Relaxed structures: Cu2ZnSnS4

In Cu2ZnSnS4, one Sn atom in 4 was replaced by Nb, In or Sb. All runs used one cell of 32 atoms, in which the atoms and the lattice relaxed.

Cu2ZnSnS4 (I-4), relaxed in PBEsol (GPAW):
{"group": "I-4", "cell": {"a": 5.385, "c": 10.756}, "sites": [["Cu", "2a", 0, 0, 0], ["Cu", "2d", 0, 0.5, 0.75], ["S", "8g", 0.2333, 0.7591, 0.8702], ["Sn", "2b", 0, 0, 0.5], ["Zn", "2c", 0, 0.5, 0.25]]}

Nb substituting for Sn in Cu2ZnSnS4 (I-4), 1 in 4, spin-polarized, relaxed in PBEsol (GPAW):
{"group": "I-4", "cell": {"a": 7.59, "c": 21.493}, "sites": [["Cu", "4e", 0, 0, 0.2489], ["Cu", "4f", 0, 0.5, 0.5007], ["Cu", "8g", 0.246, 0.2472, 0.6232], ["Nb", "2b", 0, 0, 0.5], ["S", "8g", 0.0008, 0.2539, 0.5621], ["S", "8g", 0.0031, 0.765, 0.3147], ["S", "8g", 0.0039, 0.2637, 0.0649], ["S", "8g", 0.0066, 0.7622, 0.8161], ["Sn", "2a", 0, 0, 0], ["Sn", "2c", 0, 0.5, 0.25], ["Sn", "2d", 0, 0.5, 0.75], ["Zn", "8g", 0.2492, 0.2506, 0.8749]]}

In substituting for Sn in Cu2ZnSnS4 (I-4), 1 in 4, relaxed in PBEsol (GPAW):
{"group": "I-4", "cell": {"a": 7.59, "c": 21.64}, "sites": [["Cu", "4e", 0, 0, 0.2517], ["Cu", "4f", 0, 0.5, 0.5002], ["Cu", "8g", 0.2481, 0.7496, 0.8748], ["In", "2b", 0, 0, 0.5], ["S", "8g", 0.0035, 0.7657, 0.8138], ["S", "8g", 0.0038, 0.762, 0.3158], ["S", "8g", 0.0041, 0.2636, 0.065], ["S", "8g", 0.0047, 0.2654, 0.5655], ["Sn", "2a", 0, 0, 0], ["Sn", "2c", 0, 0.5, 0.25], ["Sn", "2d", 0, 0.5, 0.75], ["Zn", "8g", 0.2465, 0.7476, 0.6241]]}

Sb substituting for Sn in Cu2ZnSnS4 (I-4), 1 in 4, relaxed in PBEsol (GPAW):
{"group": "I-4", "cell": {"a": 7.635, "c": 21.555}, "sites": [["Cu", "4e", 0, 0, 0.2515], ["Cu", "4f", 0, 0.5, 0.0013], ["Cu", "8g", 0.248, 0.2499, 0.6251], ["S", "8g", 0.0024, 0.7617, 0.3156], ["S", "8g", 0.0031, 0.2741, 0.5666], ["S", "8g", 0.0041, 0.2616, 0.0654], ["S", "8g", 0.0057, 0.7649, 0.8135], ["Sb", "2b", 0, 0, 0.5], ["Sn", "2a", 0, 0, 0], ["Sn", "2c", 0, 0.5, 0.25], ["Sn", "2d", 0, 0.5, 0.75], ["Zn", "8g", 0.246, 0.2494, 0.8744]]}
